Relaxed structures: VB2

In VB2, one V atom in 8 was replaced by Na, Al or Ni. All runs used one cell of 24 atoms, in which the atoms and the lattice relaxed.

Na substituting for V in VB2 (P6/mmm), 1 in 8, relaxed in r2SCAN (VASP):
{"group": "P6/mmm", "cell": {"a": 5.987, "c": 6.146}, "sites": [["B", "4h", "1/3", "2/3", 0.2513], ["B", "12o", 0.1674, 0.3349, 0.2547], ["Na", "1a", 0, 0, 0], ["V", "1b", 0, 0, 0.5], ["V", "3f", 0, 0.5, 0], ["V", "3g", 0, 0.5, 0.5]]}

Na substituting for V in VB2 (P6/mmm), 1 in 8, relaxed in PBEsol (VASP):
{"group": "P6/mmm", "cell": {"a": 5.98, "c": 6.083}, "sites": [["B", "4h", "1/3", "2/3", 0.2511], ["B", "12o", 0.1675, 0.335, 0.2548], ["Na", "1a", 0, 0, 0], ["V", "1b", 0, 0, 0.5], ["V", "3f", 0, 0.5, 0], ["V", "3g", 0, 0.5, 0.5]]}

Al substituting for V in VB2 (P6/mmm), 1 in 8, relaxed in r2SCAN (VASP):
{"group": "P6/mmm", "cell": {"a": 5.965, "c": 6.093}, "sites": [["Al", "1a", 0, 0, 0], ["B", "4h", "1/3", "2/3", 0.2488], ["B", "12o", 0.1662, 0.3325, 0.2506], ["V", "1b", 0, 0, 0.5], ["V", "3f", 0, 0.5, 0], ["V", "3g", 0, 0.5, 0.5]]}

Al substituting for V in VB2 (P6/mmm), 1 in 8, relaxed in PBEsol (VASP):
{"group": "P6/mmm", "cell": {"a": 5.958, "c": 6.038}, "sites": [["Al", "1a", 0, 0, 0], ["B", "4h", "1/3", "2/3", 0.249], ["B", "12o", 0.1664, 0.3327, 0.251], ["V", "1b", 0, 0, 0.5], ["V", "3f", 0, 0.5, 0], ["V", "3g", 0, 0.5, 0.5]]}

Ni substituting for V in VB2 (P6/mmm), 1 in 8, relaxed in r2SCAN (VASP):
{"group": "Amm2", "cell": {"a": 6.061, "b": 10.318, "c": 6.012}, "sites": [["B", "8f", 0.2472, 0.0829, 0.2552], ["B", "8f", 0.2485, 0.1649, 0.0063], ["B", "8f", 0.2496, 0.1674, 0.5045], ["B", "8f", 0.2569, 0.0844, 0.7529], ["Ni", "2a", 0, 0, 0.9229], ["V", "2a", 0, 0, 0.4958], ["V", "2b", 0.5, 0, 0.0111], ["V", "2b", 0.5, 0, 0.5106], ["V", "4d", 0, 0.2488, 0.2544], ["V", "4e", 0.5, 0.2483, 0.7551]]}

Ni substituting for V in VB2 (P6/mmm), 1 in 8, relaxed in PBEsol (VASP):
{"group": "Amm2", "cell": {"a": 5.991, "b": 10.309, "c": 5.999}, "sites": [["B", "8f", 0.2467, 0.0829, 0.2546], ["B", "8f", 0.2485, 0.1651, 0.0056], ["B", "8f", 0.2491, 0.1673, 0.5041], ["B", "8f", 0.2565, 0.0842, 0.7527], ["Ni", "2a", 0, 0, 0.9326], ["V", "2a", 0, 0, 0.4977], ["V", "2b", 0.5, 0, 0.011], ["V", "2b", 0.5, 0, 0.5089], ["V", "4d", 0, 0.2489, 0.2546], ["V", "4e", 0.5, 0.2486, 0.754]]}
